Tetragonal YFe4Sn4Ge2 from first principles

The starting structure is that of CeRu4Sn6 (I-42m), with Ru replaced by Fe, Ce replaced by Y, and the Sn on one of its sites replaced by Ge.

Method
VASP relaxed the atoms and the lattice in PBE, with PBE PAW potentials (Fe_pv, Ge_d, Y_sv, Sn_d), a 520 eV cutoff, Gaussian smearing of 0.1 eV and 4×4×3 k-points along the computed cell's own vectors. The spins are collinear and spin–orbit coupling is left out, so no moment has an orbital part. An atom's moment is the part within a sphere round it, so the atoms' moments needn't add up to the cell's. In a test, such moments on V to Ni lay typically 0.2 to 0.4 μB from measured ordered moments. In a test, a search of spin orders like the one below ended with antiparallel spins for three in four known antiferromagnets, and with parallel ones for seven in eight ferromagnets.

Computing times, on virtual CPUs of a shared server
Method | k-points | Work | Runs | Total CPU time
PBE (VASP) | 4×4×3 | 1 cell of 22 atoms, relaxed | 8 | 7.2 h
A total includes any relaxation, mostly from another method's geometry, and further runs for band edges, spin states, other properties or references, whose cells and meshes can differ.

The PBE formation energy is against the pure elements, each relaxed by the same method, and has no fitted corrections. In a test on known compounds, such values lay typically 0.05 eV per atom from measured enthalpies, and over 0.18 in one case of ten. It doesn't show whether the crystal is stable against other compounds.

Structure
The crystal is tetragonal (I-42m). Its 22-atom cell in JSON:
{"lattice_angstrom": [[0.0, 6.4016, 0.0], [-6.4016, 0.0, 0.0], [0.0, 0.0, 9.6584]], "species": ["Fe", "Fe", "Fe", "Fe", "Fe", "Fe", "Fe", "Fe", "Ge", "Ge", "Ge", "Ge", "Y", "Y", "Sn", "Sn", "Sn", "Sn", "Sn", "Sn", "Sn", "Sn"], "fractional": [[0.1708, 0.1708, 0.433], [0.8292, 0.8292, 0.433], [0.3292, 0.6708, 0.067], [0.1708, 0.8292, 0.567], [0.6708, 0.6708, 0.933], [0.3292, 0.3292, 0.933], [0.8292, 0.1708, 0.567], [0.6708, 0.3292, 0.067], [0.5, 0.0, 0.0], [0.0, 0.5, 0.0], [0.0, 0.5, 0.5], [0.5, 0.0, 0.5], [0.0, 0.0, 0.0], [0.5, 0.5, 0.5], [0.8172, 0.8172, 0.7098], [0.3172, 0.6828, 0.7902], [0.1828, 0.8172, 0.2902], [0.1828, 0.1828, 0.7098], [0.3172, 0.3172, 0.2098], [0.8172, 0.1828, 0.2902], [0.6828, 0.3172, 0.7902], [0.6828, 0.6828, 0.2098]]}

Spin moments in μB, in the same order of atoms:
PBE: 0.75 0.75 −0.75 0.75 −0.75 −0.75 0.75 −0.75 0.04 0.04 −0.04 −0.04 0.12 −0.12 −0.02 0.02 −0.02 −0.02 0.02 −0.02 0.02 0.02

Results
Net spin moment of the 22-atom cell: PBE gives 0.00 μB
Formation energy: PBE gives −0.172 eV/atom
Volume: PBE gives 17.99 Å³ per atom

In PBE the state given has antiparallel spins that cancel, and no gap or one of under 0.1 eV. Its spins started with sizes of 3 μB on Fe. The cell was doubled to hold this order. The crystal was first relaxed from a start with parallel spins, and two other patterns of signs were then tried at that geometry. The lower lay 6 meV per atom of Fe below the first state, so it was relaxed in its turn and is the one given. The first had parallel spins, with a net moment of 1.93 μB for this cell. So small a difference leaves the true order open. The relaxation kept the symmetry of the atoms and their starting spins. Any distortions of under 0.02 Å were then averaged out.